Relaxed structures: MoWSe4

In MoWSe4, one Se atom in 24 (site 2 of 4) was replaced by As or Sb. All runs used one cell of 36 atoms, in which the atoms and the lattice relaxed.

As substituting for Se (site 2 of 4) in MoWSe4 (P-3m1), 1 in 24, spin-polarized, relaxed in PBE+D3(BJ) (VASP):
{"group": "P31m", "cell": {"a": 5.688, "c": 25.293}, "sites": [["As", "1a", 0, 0, 0.0562], ["Mo", "1a", 0, 0, 0.374], ["Mo", "2b", "1/3", "2/3", 0.3741], ["Mo", "3c", 0, 0.6667, 0.6252], ["Se", "1a", 0, 0, 0.1904], ["Se", "1a", 0, 0, 0.559], ["Se", "1a", 0, 0, 0.6913], ["Se", "2b", "1/3", "2/3", 0.0577], ["Se", "2b", "1/3", "2/3", 0.1902], ["Se", "2b", "1/3", "2/3", 0.559], ["Se", "2b", "1/3", "2/3", 0.6913], ["Se", "3c", 0, 0.6663, 0.8105], ["Se", "3c", 0, 0.6666, 0.3079], ["Se", "3c", 0, 0.6667, 0.4402], ["Se", "3c", 0, 0.6682, 0.9437], ["W", "1a", 0, 0, 0.877], ["W", "2b", "1/3", "2/3", 0.8772], ["W", "3c", 0, 0.6689, 0.1236]]}
